Relaxed structures: MnFe3Ni8

In MnFe3Ni8, one Fe atom in 9 (next to 12 Ni) was replaced by Mo or Pt. All runs used one cell of 36 atoms, in which the atoms and the lattice relaxed.

MnFe3Ni8 (F222), spin-polarized, relaxed in r2SCAN:
{"group": "F222", "cell": {"a": 4.978, "b": 7.162, "c": 14.989}, "sites": [["Fe", "4b", 0, 0, 0.5], ["Fe", "8g", 0, 0, 0.1609], ["Mn", "4d", 0.25, 0.25, 0.75], ["Ni", "4a", 0, 0, 0], ["Ni", "4c", 0.25, 0.25, 0.25], ["Ni", "8g", 0, 0, 0.3327], ["Ni", "8h", 0.25, 0.25, 0.0853], ["Ni", "8h", 0.25, 0.25, 0.5808]]}

Mo substituting for Fe (next to 12 Ni) in MnFe3Ni8 (F222), 1 in 9, spin-polarized, relaxed in r2SCAN:
{"group": "F222", "cell": {"a": 7.203, "b": 14.953, "c": 15.013}, "sites": [["Fe", "8f", 0, 0.166, 0], ["Fe", "8g", 0, 0, 0.1603], ["Fe", "16k", 0.0001, 0.1671, 0.3389], ["Mn", "4d", 0.25, 0.25, 0.75], ["Mn", "8i", 0.25, 0.0833, 0.25], ["Mo", "4b", 0, 0, 0.5], ["Ni", "4a", 0, 0, 0], ["Ni", "4c", 0.25, 0.25, 0.25], ["Ni", "8f", 0, 0.1678, 0.5], ["Ni", "8g", 0, 0, 0.3313], ["Ni", "8h", 0.25, 0.25, 0.0855], ["Ni", "8h", 0.25, 0.25, 0.581], ["Ni", "8i", 0.25, 0.0836, 0.75], ["Ni", "16k", 0.0005, 0.1671, 0.1681], ["Ni", "16k", 0.2481, 0.0841, 0.914], ["Ni", "16k", 0.2489, 0.0838, 0.0815]]}

Mo substituting for Fe (next to 12 Ni) in MnFe3Ni8 (F222), 1 in 9, spin-polarized, relaxed in PBEsol:
{"group": "F222", "cell": {"a": 7.06, "b": 14.834, "c": 14.904}, "sites": [["Fe", "8f", 0, 0.1664, 0], ["Fe", "8g", 0, 0, 0.1621], ["Fe", "16k", 0.0004, 0.1669, 0.6624], ["Mn", "4d", 0.25, 0.25, 0.75], ["Mn", "8i", 0.25, 0.0832, 0.25], ["Mo", "4b", 0, 0, 0.5], ["Ni", "4a", 0, 0, 0], ["Ni", "4c", 0.25, 0.25, 0.25], ["Ni", "8f", 0, 0.1676, 0.5], ["Ni", "8g", 0, 0, 0.331], ["Ni", "8h", 0.25, 0.25, 0.0843], ["Ni", "8h", 0.25, 0.25, 0.5827], ["Ni", "8i", 0.25, 0.0834, 0.75], ["Ni", "16k", 0.0003, 0.1672, 0.1695], ["Ni", "16k", 0.2475, 0.0841, 0.9154], ["Ni", "16k", 0.2483, 0.0839, 0.0834]]}

Pt substituting for Fe (next to 12 Ni) in MnFe3Ni8 (F222), 1 in 9, spin-polarized, relaxed in r2SCAN:
{"group": "F222", "cell": {"a": 7.208, "b": 14.973, "c": 15.013}, "sites": [["Fe", "8f", 0, 0.1672, 0], ["Fe", "8g", 0, 0, 0.161], ["Fe", "16k", 0.0002, 0.1679, 0.6614], ["Mn", "4d", 0.25, 0.25, 0.75], ["Mn", "8i", 0.25, 0.0837, 0.25], ["Ni", "4a", 0, 0, 0], ["Ni", "4c", 0.25, 0.25, 0.25], ["Ni", "8f", 0, 0.1703, 0.5], ["Ni", "8g", 0, 0, 0.3304], ["Ni", "8h", 0.25, 0.25, 0.0858], ["Ni", "8h", 0.25, 0.25, 0.5816], ["Ni", "8i", 0.25, 0.0841, 0.75], ["Ni", "16k", 0.0003, 0.1664, 0.8326], ["Ni", "16k", 0.2457, 0.0843, 0.9142], ["Ni", "16k", 0.2475, 0.0838, 0.0823], ["Pt", "4b", 0, 0, 0.5]]}

Pt substituting for Fe (next to 12 Ni) in MnFe3Ni8 (F222), 1 in 9, spin-polarized, relaxed in PBEsol:
{"group": "F222", "cell": {"a": 7.084, "b": 14.853, "c": 14.907}, "sites": [["Fe", "8f", 0, 0.1672, 0], ["Fe", "8g", 0, 0, 0.1625], ["Fe", "16k", 0.0003, 0.1675, 0.6625], ["Mn", "4d", 0.25, 0.25, 0.75], ["Mn", "8i", 0.25, 0.0835, 0.25], ["Ni", "4a", 0, 0, 0], ["Ni", "4c", 0.25, 0.25, 0.25], ["Ni", "8f", 0, 0.1703, 0.5], ["Ni", "8g", 0, 0, 0.3292], ["Ni", "8h", 0.25, 0.25, 0.0848], ["Ni", "8h", 0.25, 0.25, 0.5831], ["Ni", "8i", 0.25, 0.0841, 0.75], ["Ni", "16k", 0.0003, 0.1669, 0.8313], ["Ni", "16k", 0.2452, 0.0845, 0.915], ["Ni", "16k", 0.2462, 0.0842, 0.0839], ["Pt", "4b", 0, 0, 0.5]]}
